Relaxed structures: Cu2ZnGeSe4

In Cu2ZnGeSe4, one Zn atom in 4 was replaced by Si, P or Pt. All runs used one cell of 32 atoms, in which the atoms and the lattice relaxed.

Cu2ZnGeSe4 (I-42m), relaxed in r2SCAN+D3(BJ)-ATM (our DFT code):
{"group": "I-42m", "cell": {"a": 5.559, "c": 11.128}, "sites": [["Cu", "4d", 0, 0.5, 0.25], ["Ge", "2b", 0, 0, 0.5], ["Se", "8i", 0.2451, 0.2451, 0.3709], ["Zn", "2a", 0, 0, 0]]}

Si substituting for Zn in Cu2ZnGeSe4 (I-42m), 1 in 4, relaxed in r2SCAN (our DFT code):
{"group": "I-4m2", "cell": {"a": 7.977, "c": 22.171}, "sites": [["Cu", "16j", 0.2434, 0.2496, 0.1257], ["Ge", "4e", 0, 0, 0.2548], ["Ge", "4f", 0, 0.5, 0.0019], ["Se", "8i", 0, 0.2304, 0.9369], ["Se", "8i", 0, 0.2432, 0.1884], ["Se", "8i", 0, 0.2508, 0.4335], ["Se", "8i", 0, 0.2542, 0.6822], ["Si", "2a", 0, 0, 0], ["Zn", "2b", 0, 0, 0.5], ["Zn", "2c", 0, 0.5, 0.25], ["Zn", "2d", 0, 0.5, 0.75]]}

Si substituting for Zn in Cu2ZnGeSe4 (I-42m), 1 in 4, relaxed in PBEsol (our DFT code):
{"group": "I-4m2", "cell": {"a": 7.944, "c": 21.913}, "sites": [["Cu", "16j", 0.2436, 0.2491, 0.1255], ["Ge", "4e", 0, 0, 0.2554], ["Ge", "4f", 0, 0.5, 0.0018], ["Se", "8i", 0, 0.2328, 0.936], ["Se", "8i", 0, 0.2445, 0.1874], ["Se", "8i", 0, 0.25, 0.4329], ["Se", "8i", 0, 0.2572, 0.681], ["Si", "2a", 0, 0, 0], ["Zn", "2b", 0, 0, 0.5], ["Zn", "2c", 0, 0.5, 0.25], ["Zn", "2d", 0, 0.5, 0.75]]}

Si substituting for Zn in Cu2ZnGeSe4 (I-42m), 1 in 4, relaxed in BEEF-vdW (VASP):
{"group": "I-4m2", "cell": {"a": 8.137, "c": 22.682}, "sites": [["Cu", "16j", 0.2437, 0.2506, 0.1261], ["Ge", "4e", 0, 0, 0.2546], ["Ge", "4f", 0, 0.5, 0.0024], ["Se", "8i", 0, 0.2287, 0.9375], ["Se", "8i", 0, 0.2433, 0.1884], ["Se", "8i", 0, 0.2504, 0.4334], ["Se", "8i", 0, 0.2543, 0.6824], ["Si", "2a", 0, 0, 0], ["Zn", "2b", 0, 0, 0.5], ["Zn", "2c", 0, 0.5, 0.25], ["Zn", "2d", 0, 0.5, 0.75]]}

Si substituting for Zn in Cu2ZnGeSe4 (I-42m), 1 in 4, relaxed in r2SCAN+D3(BJ)-ATM (our DFT code):
{"group": "I-4m2", "cell": {"a": 7.946, "c": 22.046}, "sites": [["Cu", "16j", 0.2433, 0.2494, 0.1257], ["Ge", "4e", 0, 0, 0.255], ["Ge", "4f", 0, 0.5, 0.0017], ["Se", "8i", 0, 0.2308, 0.9368], ["Se", "8i", 0, 0.2432, 0.1884], ["Se", "8i", 0, 0.2509, 0.4336], ["Se", "8i", 0, 0.2546, 0.682], ["Si", "2a", 0, 0, 0], ["Zn", "2b", 0, 0, 0.5], ["Zn", "2c", 0, 0.5, 0.25], ["Zn", "2d", 0, 0.5, 0.75]]}

Si substituting for Zn in Cu2ZnGeSe4 (I-42m), 1 in 4, relaxed in HSE06 (our DFT code):
{"group": "I-4m2", "cell": {"a": 8.009, "c": 22.321}, "sites": [["Cu", "16j", 0.2422, 0.2502, 0.1253], ["Ge", "4e", 0, 0, 0.2547], ["Ge", "4f", 0, 0.5, 0], ["Se", "8i", 0, 0.2286, 0.9386], ["Se", "8i", 0, 0.239, 0.1899], ["Se", "8i", 0, 0.2483, 0.6834], ["Se", "8i", 0, 0.2547, 0.4349], ["Si", "2a", 0, 0, 0], ["Zn", "2b", 0, 0, 0.5], ["Zn", "2c", 0, 0.5, 0.25], ["Zn", "2d", 0, 0.5, 0.75]]}

P substituting for Zn in Cu2ZnGeSe4 (I-42m), 1 in 4, relaxed in r2SCAN (our DFT code):
32
Lattice="-5.6258 -5.6258 0 -5.64 5.64 -0.142 -0.131 -5.4948 -11.0881" pbc="T T T"
Ge -2.976 -8.284 -11.061
P -5.797 0.162 -11.035
Se -7.113 -7.011 -9.734
Se -9.912 -4.303 -9.682
Se -4.249 -4.147 -9.734
Se -6.957 -1.348 -9.682
Cu -5.702 -8.422 -8.362
Cu -2.838 -5.558 -8.362
Cu -8.478 -5.65 -8.309
Cu -5.61 -2.782 -8.309
Se -4.288 -6.973 -7.063
Se -7.064 -4.197 -7.036
Se -1.516 -4.118 -6.975
Se -4.34 -1.294 -6.942
Zn -8.535 -2.726 -5.663
Ge -5.798 0.163 -5.652
Ge -5.676 -5.584 -5.598
Zn -2.914 -2.721 -5.491
Se -7.137 -1.255 -4.232
Se -4.379 1.502 -4.232
Se -4.336 -4.209 -4.113
Se -1.426 -1.298 -4.113
Cu -5.686 -2.646 -2.926
Cu -2.988 0.052 -2.926
Cu -8.584 0.087 -2.828
Cu -5.721 2.949 -2.828
Se -7.401 -3.86 -1.841
Se -4.233 -1.402 -1.534
Se -7.08 1.446 -1.535
Se -9.943 -1.318 -1.358
Zn -5.646 0.012 -0.114
Ge -2.828 2.82 -0.073

P substituting for Zn in Cu2ZnGeSe4 (I-42m), 1 in 4, relaxed in PBEsol (our DFT code):
32
Lattice="-5.6079 -5.6079 0 -5.6167 5.6167 -0.1184 -0.1117 -5.4962 -10.9523" pbc="T T T"
Ge -8.543 -2.681 -11.037
Ge -2.942 -2.674 -10.998
P -0.17 -5.446 -10.822
Se -7.069 -6.984 -9.572
Se -9.863 -4.28 -9.557
Se -4.24 -4.156 -9.572
Se -6.945 -1.361 -9.557
Cu -5.666 -8.404 -8.259
Cu -2.82 -5.559 -8.259
Cu -8.447 -5.627 -8.201
Cu -5.597 -2.777 -8.201
Se -4.246 -6.978 -6.989
Se -7.054 -4.17 -6.959
Se -1.507 -4.11 -6.92
Se -4.316 -1.3 -6.873
Zn -8.493 -2.731 -5.558
Ge -5.768 0.151 -5.552
Ge -5.649 -5.575 -5.535
Zn -2.894 -2.722 -5.439
Se -7.1 -1.288 -4.121
Se -4.329 1.484 -4.121
Se -4.293 -4.197 -4.048
Se -1.42 -1.323 -4.048
Cu -5.638 -2.67 -2.865
Cu -2.946 0.021 -2.865
Cu -8.537 0.067 -2.778
Cu -5.684 2.92 -2.778
Se -7.353 -3.871 -1.807
Se -4.203 -1.414 -1.491
Se -7.04 1.423 -1.518
Se -9.913 -1.311 -1.37
Zn -5.622 0.005 -0.082

P substituting for Zn in Cu2ZnGeSe4 (I-42m), 1 in 4, relaxed in BEEF-vdW (VASP):
32
Lattice="-5.7392 -5.7392 0 -5.7694 5.7694 -0.1366 -0.1179 -5.6213 -11.3226" pbc="T T T"
Ge -3.015 -2.733 -11.382
Ge -3.009 -8.478 -11.303
P -5.901 0.153 -11.289
Se -7.253 -7.15 -9.934
Se -10.144 -4.412 -9.891
Se -4.337 -4.234 -9.934
Se -7.075 -1.343 -9.891
Cu -5.818 -8.601 -8.541
Cu -8.649 -5.776 -8.472
Cu -2.886 -5.67 -8.541
Cu -5.712 -2.838 -8.472
Se -4.369 -7.118 -7.218
Se -7.216 -4.271 -7.186
Se -1.538 -4.21 -7.112
Se -4.427 -1.321 -7.074
Zn -8.72 -2.767 -5.784
Ge -5.915 0.167 -5.756
Ge -5.794 -5.693 -5.721
Zn -2.965 -2.783 -5.601
Se -7.284 -1.288 -4.311
Se -4.459 1.536 -4.311
Se -4.429 -4.291 -4.197
Se -1.457 -1.319 -4.197
Cu -5.807 -2.706 -2.967
Cu -3.041 0.059 -2.967
Cu -8.754 0.106 -2.906
Cu -5.854 3.006 -2.906
Se -7.541 -3.946 -1.838
Se -4.318 -1.43 -1.558
Se -7.231 1.483 -1.57
Se -10.152 -1.335 -1.374
Zn -5.769 0.021 -0.119

P substituting for Zn in Cu2ZnGeSe4 (I-42m), 1 in 4, relaxed in r2SCAN+D3(BJ)-ATM (our DFT code):
32
Lattice="-5.6047 -5.6047 0 -5.6135 5.6135 -0.14 -0.1318 -5.4729 -11.0333" pbc="T T T"
Ge -2.965 -8.253 -11
P -5.781 0.168 -10.983
Se -7.083 -6.986 -9.684
Se -4.232 -4.135 -9.684
Se -9.868 -4.289 -9.636
Se -6.929 -1.35 -9.636
Cu -5.678 -8.391 -8.322
Cu -8.443 -5.632 -8.267
Cu -2.827 -5.539 -8.322
Cu -5.586 -2.775 -8.267
Se -4.269 -6.949 -7.03
Se -7.038 -4.18 -7.002
Se -1.514 -4.1 -6.945
Se -4.323 -1.291 -6.908
Ge -5.654 -5.564 -5.572
Zn -8.499 -2.719 -5.631
Ge -5.775 0.162 -5.623
Zn -2.904 -2.71 -5.464
Se -7.106 -1.255 -4.208
Se -4.359 1.493 -4.208
Se -4.316 -4.195 -4.093
Se -1.418 -1.298 -4.093
Cu -5.657 -2.639 -2.911
Cu -2.974 0.044 -2.911
Cu -8.549 0.078 -2.808
Cu -5.692 2.936 -2.808
Se -7.373 -3.845 -1.838
Se -4.212 -1.401 -1.519
Se -7.049 1.436 -1.527
Se -9.905 -1.313 -1.352
Zn -5.625 0.011 -0.11
Ge -2.817 2.808 -0.072

P substituting for Zn in Cu2ZnGeSe4 (I-42m), 1 in 4, relaxed in HSE06 (our DFT code):
32
Lattice="-5.6664 -5.6664 0 -5.6579 5.6579 -0.1162 -0.117 -5.5494 -11.1295" pbc="T T T"
Ge -8.593 -2.749 -11.188
Ge -2.971 -2.704 -11.166
P -0.154 -5.521 -10.995
Se -7.176 -7.083 -9.762
Se -9.965 -4.324 -9.794
Se -4.259 -4.166 -9.762
Se -7.017 -1.376 -9.794
Cu -5.73 -8.49 -8.385
Cu -2.851 -5.612 -8.385
Cu -8.546 -5.678 -8.345
Cu -5.663 -2.796 -8.345
Se -4.327 -7.014 -7.045
Se -7.092 -4.249 -7.035
Se -1.487 -4.188 -6.989
Se -4.374 -1.301 -6.962
Ge -5.713 -5.629 -5.619
Zn -8.565 -2.776 -5.625
Ge -5.801 0.126 -5.643
Zn -2.92 -2.755 -5.54
Se -4.361 -4.27 -4.163
Se -7.117 -1.289 -4.228
Se -1.405 -1.314 -4.163
Se -4.386 1.442 -4.228
Cu -5.659 -2.714 -2.869
Cu -2.961 -0.016 -2.869
Cu -8.608 0.052 -2.823
Cu -5.727 2.933 -2.823
Se -7.544 -3.797 -1.872
Se -7.11 1.435 -1.506
Se -4.189 -1.486 -1.437
Se -10.011 -1.331 -1.283
Zn -5.658 -0.017 -0.076

Pt substituting for Zn in Cu2ZnGeSe4 (I-42m), 1 in 4, relaxed in r2SCAN (our DFT code):
{"group": "I-4m2", "cell": {"a": 7.909, "c": 22.293}, "sites": [["Cu", "16j", 0.2481, 0.2505, 0.8756], ["Ge", "4e", 0, 0, 0.2497], ["Ge", "4f", 0, 0.5, 0.5018], ["Pt", "2a", 0, 0, 0], ["Se", "8i", 0, 0.2455, 0.685], ["Se", "8i", 0, 0.246, 0.1849], ["Se", "8i", 0, 0.2514, 0.9353], ["Se", "8i", 0, 0.2556, 0.436], ["Zn", "2b", 0, 0, 0.5], ["Zn", "2c", 0, 0.5, 0.25], ["Zn", "2d", 0, 0.5, 0.75]]}

Pt substituting for Zn in Cu2ZnGeSe4 (I-42m), 1 in 4, relaxed in PBEsol (our DFT code):
{"group": "I-4m2", "cell": {"a": 7.882, "c": 22.066}, "sites": [["Cu", "16j", 0.2484, 0.2502, 0.8755], ["Ge", "4e", 0, 0, 0.2499], ["Ge", "4f", 0, 0.5, 0.5018], ["Pt", "2a", 0, 0, 0], ["Se", "8i", 0, 0.2478, 0.6839], ["Se", "8i", 0, 0.2478, 0.184], ["Se", "8i", 0, 0.2491, 0.9347], ["Se", "8i", 0, 0.2539, 0.4352], ["Zn", "2b", 0, 0, 0.5], ["Zn", "2c", 0, 0.5, 0.25], ["Zn", "2d", 0, 0.5, 0.75]]}

Pt substituting for Zn in Cu2ZnGeSe4 (I-42m), 1 in 4, relaxed in BEEF-vdW (VASP):
{"group": "I-4m2", "cell": {"a": 8.085, "c": 22.748}, "sites": [["Cu", "16j", 0.2471, 0.2503, 0.8757], ["Ge", "4e", 0, 0, 0.25], ["Ge", "4f", 0, 0.5, 0.501], ["Pt", "2a", 0, 0, 0], ["Se", "8i", 0, 0.2459, 0.185], ["Se", "8i", 0, 0.2463, 0.6847], ["Se", "8i", 0, 0.2509, 0.9361], ["Se", "8i", 0, 0.2554, 0.4358], ["Zn", "2b", 0, 0, 0.5], ["Zn", "2c", 0, 0.5, 0.25], ["Zn", "2d", 0, 0.5, 0.75]]}

Pt substituting for Zn in Cu2ZnGeSe4 (I-42m), 1 in 4, relaxed in r2SCAN+D3(BJ)-ATM (our DFT code):
{"group": "I-4m2", "cell": {"a": 7.875, "c": 22.19}, "sites": [["Cu", "16j", 0.2483, 0.2506, 0.8755], ["Ge", "4e", 0, 0, 0.2496], ["Ge", "4f", 0, 0.5, 0.5018], ["Pt", "2a", 0, 0, 0], ["Se", "8i", 0, 0.2455, 0.685], ["Se", "8i", 0, 0.2462, 0.1848], ["Se", "8i", 0, 0.2516, 0.9352], ["Se", "8i", 0, 0.2555, 0.436], ["Zn", "2b", 0, 0, 0.5], ["Zn", "2c", 0, 0.5, 0.25], ["Zn", "2d", 0, 0.5, 0.75]]}
